Computed properties of MgAgInAl (Cm)

This crystal was modelled from MgAgInGa (Cm) by replacing Ga by Al.

We optimised the atoms and lattice with plane-wave PBEsol in our DFT code, keeping the symmetry. For comparison we relaxed it with the machine-learned potential MACE-MPA-0.

Computing times, on virtual CPUs of a shared AMD EPYC server
Method | k-points | One run
PBEsol (our DFT code) | 10×10×8 | 73 s on 1 CPU
r2SCAN (our DFT code) | 10×10×8 | 2.1 min on 1 CPU
OFR2 (VASP) | 10×10×8 | not given
HSE06 (our DFT code) | 8×8×7 | 94 s on 4 CPUs
MACE-MPA-0 | n/a | under 1 s on 1 CPU
One run is the wall time to compute the 4-atom cell from scratch, at fixed geometry with those k-points, plus any analysis of its bands, orbitals and charges, which differs between methods.

The relaxed crystal lies within 0.1 Å of the higher symmetry R3m. In a test of crystals so near a higher symmetry, about one in twenty had stopped over 1 meV per atom short of its minimum. The plasma energy is the unscreened one, from the bands' slopes on the Fermi surface, which was sampled on a fine grid of its own, and not on the k-mesh. It is not the plasmon's energy, which is shifted by transitions between bands. Among metals that have been measured, Drude fits to optical data mostly come within 10% of such values for simple and noble metals. They are up to about 40% lower for transition metals and their compounds, and lower still for strongly correlated ones. The mean over directions is a root mean square. The resistivity is only the part that phonons cause in a perfect, ordered crystal, by the Boltzmann equation with harmonic phonons and no thermal expansion. In tests, half of 74 compounds measured 1.1 to 2 times r2SCAN's value, or 1.2 to 2.1 times PBEsol's, in part from their defects. A quarter measured more, carbides often several times as much, and a few about a third less than was computed. The mean over directions is the inverse of the mean conductivity, and is near a polycrystal's value.

Monoclinic, Cm (No. 8), with a = 7.745 Å, b = 4.488 Å, c = 5.409 Å, β = 118.4°
Mg 2a (0.996, 0, 0.999)
Al 2a (0.786, 0, 0.369)
Ag 2a (0.414, 0, 0.255)
In 2a (0.212, 0, 0.647)

At 0 K, PBEsol finds no imaginary vibration in a supercell of 128 atoms.

Property | Method and value
Formation energy (eV/atom) | PBEsol gives −0.054, MACE-MPA-0 gives −0.029
Volume per atom (Å³) | PBEsol gives 20.67, MACE-MPA-0 gives 21.69
Resistivity from phonons at 300 K (mean over directions), in μΩ cm | PBEsol gives 8.41
Drude plasma energy (mean over directions), in eV | PBEsol gives 6.28

It has no band gap in PBEsol. It has none in HSE06 either.